Relaxed structures: TiTaCN

In TiTaCN, every Ta atom was replaced by V, Nb, Ru or Hf. Each began in the structure of TiTaCN, and the atoms and the lattice relaxed within its symmetry.

TiTaCN (R3m), relaxed in revTPSS (VASP):
{"group": "R3m", "cell": {"a": 3.079, "c": 15.168}, "sites": [["C", "3a", 0, 0, 0.0021], ["N", "3a", 0, 0, 0.4988], ["Ta", "3a", 0, 0, 0.253], ["Ti", "3a", 0, 0, 0.7461]]}

TiVCN (R3m), relaxed in revTPSS (VASP):
{"group": "R3m", "cell": {"a": 2.964, "c": 14.596}, "sites": [["C", "3a", 0, 0, 0.9975], ["N", "3a", 0, 0, 0.5016], ["Ti", "3a", 0, 0, 0.7484], ["V", "3a", 0, 0, 0.2525]]}

TiNbCN (R3m), relaxed in revTPSS (VASP):
{"group": "R3m", "cell": {"a": 3.077, "c": 15.215}, "sites": [["C", "3a", 0, 0, 0.0032], ["N", "3a", 0, 0, 0.4972], ["Nb", "3a", 0, 0, 0.2526], ["Ti", "3a", 0, 0, 0.747]]}

TiRuCN (R3m), unstable to distortion according to a learned potential, relaxed in revTPSS (VASP):
{"group": "R3m", "cell": {"a": 3.09, "c": 14.507}, "sites": [["C", "3a", 0, 0, 0.0065], ["N", "3a", 0, 0, 0.5095], ["Ru", "3a", 0, 0, 0.7352], ["Ti", "3a", 0, 0, 0.2488]]}

TiHfCN (R3m), relaxed in revTPSS (VASP):
{"group": "R3m", "cell": {"a": 3.14, "c": 15.325}, "sites": [["C", "3a", 0, 0, 0.0039], ["Hf", "3a", 0, 0, 0.2504], ["N", "3a", 0, 0, 0.497], ["Ti", "3a", 0, 0, 0.7486]]}

TiHfCN (R3m), held on the lattice of TiTaCN, relaxed in r2SCAN (VASP):
{"group": "R3m", "cell": {"a": 3.085, "c": 15.209}, "sites": [["C", "3a", 0, 0, 0.0042], ["Hf", "3a", 0, 0, 0.2504], ["N", "3a", 0, 0, 0.4969], ["Ti", "3a", 0, 0, 0.7485]]}

TiHfCN (R3m), held on the lattice of TiTaCN, relaxed in PBEsol (VASP):
{"group": "R3m", "cell": {"a": 3.066, "c": 15.08}, "sites": [["C", "3a", 0, 0, 0.0047], ["Hf", "3a", 0, 0, 0.2501], ["N", "3a", 0, 0, 0.4963], ["Ti", "3a", 0, 0, 0.749]]}

TiHfCN (R3m), held on the lattice of TiTaCN, relaxed in revTPSS (VASP):
{"group": "R3m", "cell": {"a": 3.08, "c": 15.167}, "sites": [["C", "3a", 0, 0, 0.9956], ["Hf", "3a", 0, 0, 0.7496], ["N", "3a", 0, 0, 0.5035], ["Ti", "3a", 0, 0, 0.2512]]}
